Relaxed structures: Al2SiO5

In Al2SiO5, a fraction x of the Si atoms was replaced by Zr. Every composition used one cell of 16 atoms with 2 of these sites, and the atoms and the lattice relaxed.

Al2SiO5 (Cmcm), relaxed in HSE06:
{"group": "Cmcm", "cell": {"a": 3.529, "b": 9.17, "c": 9.061}, "sites": [["Al", "8f", 0, 0.1355, 0.5672], ["O", "4c", 0, 0.2608, 0.75], ["O", "8f", 0, 0.0551, 0.118], ["O", "8f", 0, 0.3126, 0.0901], ["Si", "4c", 0, 0.1848, 0.25]]}

Al4ZrSiO10 (Amm2), relaxed in HSE06:
{"group": "Amm2", "cell": {"a": 9.772, "b": 3.548, "c": 9.346}, "sites": [["Al", "4c", 0.1748, 0, 0.8637], ["Al", "4c", 0.2867, 0, 0.1381], ["O", "2a", 0, 0, 0.7383], ["O", "2b", 0.5, 0, 0.2183], ["O", "4c", 0.1213, 0, 0.053], ["O", "4c", 0.1502, 0, 0.3126], ["O", "4c", 0.3011, 0, 0.6953], ["O", "4c", 0.3498, 0, 0.9593], ["Si", "2a", 0, 0, 0.1829], ["Zr", "2b", 0.5, 0, 0.8164]]}

Al4ZrSiO10 (Amm2), relaxed in PBEsol:
{"group": "Amm2", "cell": {"a": 9.76, "b": 3.567, "c": 9.38}, "sites": [["Al", "4c", 0.175, 0, 0.8639], ["Al", "4c", 0.2885, 0, 0.1387], ["O", "2a", 0, 0, 0.7396], ["O", "2b", 0.5, 0, 0.2162], ["O", "4c", 0.1219, 0, 0.0532], ["O", "4c", 0.1511, 0, 0.3131], ["O", "4c", 0.3014, 0, 0.6951], ["O", "4c", 0.3511, 0, 0.9591], ["Si", "2a", 0, 0, 0.1832], ["Zr", "2b", 0.5, 0, 0.8147]]}

Al2ZrO5 (Cmcm), unstable to distortion according to a learned potential, relaxed in HSE06:
{"group": "Cmcm", "cell": {"a": 3.631, "b": 9.518, "c": 10.286}, "sites": [["Al", "8f", 0, 0.1371, 0.5459], ["O", "4c", 0, 0.2227, 0.75], ["O", "8f", 0, 0.0394, 0.1122], ["O", "8f", 0, 0.3095, 0.0612], ["Zr", "4c", 0, 0.1867, 0.25]]}
